Computed properties of MgCd3Zn2Te2S4 (Cm)

MgCd3Zn2Te2S4 was built from MgCd3Zn2S6 (Cm; itself made from ZnS by substitution) by replacing 33.3% of the S by Te in an ordered pattern.

How was it computed?
We optimised the atoms and lattice with plane-wave HSE06 in VASP, keeping the symmetry. For comparison we relaxed it with r2SCAN (VASP).

Computing times, on virtual CPUs of a shared Intel Xeon server
Method | k-points | One run
HSE06 (VASP) | 3×2×3 | 4.5 min on 16 CPUs
r2SCAN (VASP) | 6×4×6 | 4.2 min on 16 CPUs
One run is the wall time to compute the 12-atom cell from scratch, at fixed geometry with those k-points, plus any analysis of its bands, orbitals and charges, which differs between methods. Semilocal runs correct the energies, forces and stresses of HSE06 (VASP) for a coarse k-mesh, and a single run's time leaves them out.

Spin-orbit coupling is left out of the properties listed below, though the crystal holds Te. The formation energy's elemental references include the S8 molecule. The HSE06 k-mesh is coarse, which can put its gap about 0.1 eV off.

Where are the atoms?
The crystal is monoclinic (Cm). Its primitive cell in POSCAR format:
MgCd3Zn2Te2S4
1.0
0 4.1859 0
-0.0211 0 6.8058
10.9619 -2.093 -0.0336
Mg S Te Zn Cd
1 4 2 2 3
Direct
0.5683 0.9817 0.1366
0.8836 0.6149 0.7673
0.7748 0.1474 0.5495
0.562 0.6154 0.124
0.1078 0.1341 0.2157
0.45 0.1159 0.9
0.221 0.6177 0.4421
0.7835 0.491 0.5671
0.1052 0.4857 0.2105
0.878 0.9871 0.756
0.4461 0.5271 0.8922
0.2195 0.032 0.4391

What does the calculation predict?
Property | Method and value
Band gap (eV) | HSE06 gives 1.63, r2SCAN gives 1.17
Formation energy (eV/atom) | HSE06 gives −0.808, r2SCAN gives −0.836
Volume per atom (Å³) | HSE06 gives 26.02, r2SCAN gives 25.85

In HSE06 the gap is direct; the valence edge is mainly Te p; the conduction edge is mainly S s, Zn s and Cd s. Local-orbital LDA in the program SIESTA disagrees on the band gap, giving 0.63 eV. PBEsol in the program GPAW disagrees on the band gap, giving 0.67 eV.

What is known of its stability?
At 0 K, the machine-learned potential PET-OMat-S finds no imaginary vibration in a supercell of 48 atoms. Its HSE06 energy of mixing from MgCd3Zn2S6 and MgCd3Zn2Te6 in the Cm structure is +30 meV/atom.